LiLa2NbO6 (P21/c)

The starting structure is a calculated one from the Open Quantum Materials Database.

How was it computed?
We optimised the atoms and lattice with plane-wave HSE06 in VASP, keeping the symmetry. For comparison we relaxed it with r2SCAN (VASP) and the machine-learned potential SevenNet-0.

Computing times, on virtual CPUs of a shared AMD EPYC server
Method | k-points | One run
HSE06 (VASP) | 3×3×2 | 30 min on 16 CPUs
r2SCAN (VASP) | 5×4×3 | 3.7 min on 12 CPUs
mBEEF (VASP) | 5×4×3 | 6.9 min on 6 CPUs
SevenNet-0 | n/a | under 1 s on 1 CPU
One run is the wall time to compute the 20-atom cell from scratch, at fixed geometry with those k-points, plus any analysis of its bands, orbitals and charges, which differs between methods. Semilocal runs correct the energies, forces and stresses of HSE06 (VASP) for a coarse k-mesh, and a single run's time leaves them out.

The HSE06 k-mesh is coarse, which can put its gap about 0.05 eV off.

Where are the atoms?
The crystal is monoclinic (P21/c). Its primitive cell in fractional coordinates:
a, b, c = 5.599, 5.794, 9.676 Å; α, β, γ = 90°, 124.99°, 90°
Li 0 0.5 0.5
Li 0 0 0
O 0.1668 0.6868 0.9532
O 0.8332 0.3132 0.0468
O 0.8332 0.1868 0.5468
O 0.1668 0.8132 0.4532
O 0.2616 0.2167 0.9459
O 0.7384 0.7833 0.0541
O 0.7384 0.7167 0.5541
O 0.2616 0.2833 0.4459
O 0.3576 0.5343 0.7611
O 0.6424 0.4657 0.2389
O 0.6424 0.0343 0.7389
O 0.3576 0.9657 0.2611
Nb 0.5 0.5 0
Nb 0.5 0 0.5
La 0.2368 0.5544 0.2481
La 0.7632 0.4456 0.7519
La 0.7632 0.0544 0.2519
La 0.2368 0.9456 0.7481

What does the calculation predict?
Property | Method and value
Band gap (eV) | HSE06 gives 5.17, r2SCAN gives 3.94
Formation energy (eV/atom) | HSE06 gives −3.231, r2SCAN gives −3.389, SevenNet-0 gives −3.063
Volume per atom (Å³) | HSE06 gives 12.86, r2SCAN gives 12.86, SevenNet-0 gives 13.32
Bulk modulus (GPa) | SevenNet-0 gives 95

In HSE06 the gap is indirect; the conduction edge is mainly Nb d.

What is known of its stability?
At 0 K, SevenNet-0 finds no imaginary vibration in a supercell of 80 atoms.